Relaxed structures: LaCuO3

In LaCuO3, a fraction x of the La atoms was replaced by Lu. Every composition used one cell of 10 atoms with 2 of these sites, and the atoms and the lattice relaxed.

LaCuO3 (R-3c), relaxed in LDA+U (GPAW):
{"group": "R-3c", "cell": {"a": 5.411, "c": 12.94}, "sites": [["Cu", "6b", 0, 0, 0], ["La", "6a", 0, 0, 0.25], ["O", "18e", 0, 0.454, 0.25]]}

LaLuCu2O6 (R32), unstable to distortion according to a learned potential, relaxed in PBEsol (VASP):
{"group": "R32", "cell": {"a": 5.437, "c": 12.731}, "sites": [["Cu", "6c", 0, 0, 0.2509], ["La", "3b", 0, 0, 0.5], ["Lu", "3a", 0, 0, 0], ["O", "9d", 0, 0.4048, 0], ["O", "9e", 0, 0.5615, 0.5]]}

LaLuCu2O6 (R32), unstable to distortion according to a learned potential, relaxed in LDA+U (GPAW):
{"group": "R32", "cell": {"a": 5.38, "c": 12.571}, "sites": [["Cu", "6c", 0, 0, 0.2509], ["La", "3b", 0, 0, 0.5], ["Lu", "3a", 0, 0, 0], ["O", "9d", 0, 0.4057, 0], ["O", "9e", 0, 0.558, 0.5]]}

LaLuCu2O6 (R32), unstable to distortion according to a learned potential, relaxed in BEEF-vdW (VASP):
{"group": "R32", "cell": {"a": 5.549, "c": 13.019}, "sites": [["Cu", "6c", 0, 0, 0.2508], ["La", "3b", 0, 0, 0.5], ["Lu", "3a", 0, 0, 0], ["O", "9d", 0, 0.4, 0], ["O", "9e", 0, 0.5674, 0.5]]}

LuCuO3 (R-3c), unstable to distortion according to a learned potential, relaxed in LDA+U (GPAW):
{"group": "R-3c", "cell": {"a": 5.347, "c": 12.031}, "sites": [["Cu", "6b", 0, 0, 0], ["Lu", "6a", 0, 0, 0.25], ["O", "18e", 0, 0.4043, 0.25]]}

LuCuO3 (R-3c), unstable to distortion according to a learned potential, relaxed in BEEF-vdW (VASP):
{"group": "R-3c", "cell": {"a": 5.497, "c": 12.6}, "sites": [["Cu", "6b", 0, 0, 0], ["Lu", "6a", 0, 0, 0.25], ["O", "18e", 0, 0.4004, 0.25]]}
